Relaxed structures: WO2

Films of WO2 with (001) faces were cut to different thicknesses. Each has the bulk's composition, and bare surfaces. The in-plane lattice was held at the bulk's, and all atoms relaxed.

The (001) surface of WO2 (P42/mnm), 4.1 Å film, relaxed in PBE (Quantum ESPRESSO):
9
Lattice="5.0041 0 0 0 5.0041 0 0 0 15.7106" pbc="T T F"
O 3.885 1.119 6.572
O 1.119 3.885 6.572
W 2.502 2.502 6.653
W 0 0 7.855
O 1.4 1.4 7.855
O 3.604 3.604 7.855
O 3.885 1.119 9.139
W 2.502 2.502 9.057
O 1.119 3.885 9.139

The (001) surface of WO2 (P42/mnm), 5.4 Å film, relaxed in PBE (Quantum ESPRESSO):
12
Lattice="5.0041 0 0 0 5.0041 0 0 0 17.066" pbc="T T F"
O 3.856 1.148 6.566
O 1.148 3.856 6.566
W 2.502 2.502 6.814
W 0 0 7.757
O 1.381 1.381 7.854
O 3.623 3.623 7.854
O 3.883 1.121 9.212
O 1.121 3.883 9.212
W 2.502 2.502 9.309
W 0 0 10.252
O 1.354 1.354 10.5
O 3.651 3.651 10.5

The (001) surface of WO2 (P42/mnm), 6.8 Å film, relaxed in PBE (Quantum ESPRESSO):
15
Lattice="5.0041 0 0 0 5.0041 0 0 0 18.4213" pbc="T T F"
O 3.852 1.152 6.595
O 1.152 3.852 6.595
W 2.502 2.502 6.678
O 1.392 1.392 7.829
O 3.612 3.612 7.829
W 0 0 7.882
O 3.903 1.101 9.211
W 2.502 2.502 9.211
O 1.101 3.903 9.211
W 0 0 10.54
O 1.392 1.392 10.592
O 3.612 3.612 10.592
W 2.502 2.502 11.743
O 3.852 1.152 11.827
O 1.152 3.852 11.827
